NaCu2LaAs2 (P-3m1)

This crystal was built from NaLi2LaP2 (P-3m1) by replacing Li by Cu, then replacing P by As.

Method
We optimised the atoms and lattice with plane-wave r2SCAN in VASP, keeping the symmetry. For comparison we relaxed it with PBEsol (VASP) and the machine-learned potential PET-OMAD-S.

Computing times, on virtual CPUs of a shared AMD EPYC server
Method | k-points | One run
r2SCAN (VASP) | 12×12×5 | not given
r2SCAN (GPAW) | 12×12×5 | 5.1 min on 8 CPUs
PBEsol (VASP) | 12×12×5 | not given
TM (VASP) | 12×12×5 | not given
HSE06 (VASP) | 10×10×4 | not given
PET-OMAD-S | n/a | under 1 s on 1 CPU
One run is the wall time to compute the 6-atom cell from scratch, at fixed geometry with those k-points, plus any analysis of its bands, orbitals and charges, which differs between methods. HSE06 (VASP) takes its exact exchange from every second k-point along each axis.

The density of states is a broadened average over interpolated bands, and can be 20% or more from the value at the Fermi level itself.

Structure
The crystal is trigonal (P-3m1). Its primitive cell in JSON:
{"lattice_angstrom": [[4.2027, 0.0, 0.0], [-2.1014, 3.6397, 0.0], [0.0, 0.0, 8.0239]], "species": ["Cu", "Cu", "Na", "As", "As", "La"], "fractional": [[0.3333, 0.6667, 0.2383], [0.6667, 0.3333, 0.7617], [0.0, 0.0, 0.0], [0.3333, 0.6667, 0.7442], [0.6667, 0.3333, 0.2558], [0.0, 0.0, 0.5]]}

Properties
Formation energy (eV/atom): r2SCAN gives −0.814, PBEsol gives −0.670, PET-OMAD-S gives −0.665
Volume per atom (Å³): r2SCAN gives 20.46, PBEsol gives 20.00, PET-OMAD-S gives 20.09
Bulk modulus (GPa): PET-OMAD-S gives 48
Density of states at E_F (states/eV per atom): r2SCAN gives 0.09, PBEsol gives 0.12

It has no band gap in r2SCAN. It has none in HSE06 either.

Stability
At 0 K, PET-OMAD-S finds no imaginary vibration in a supercell of 24 atoms.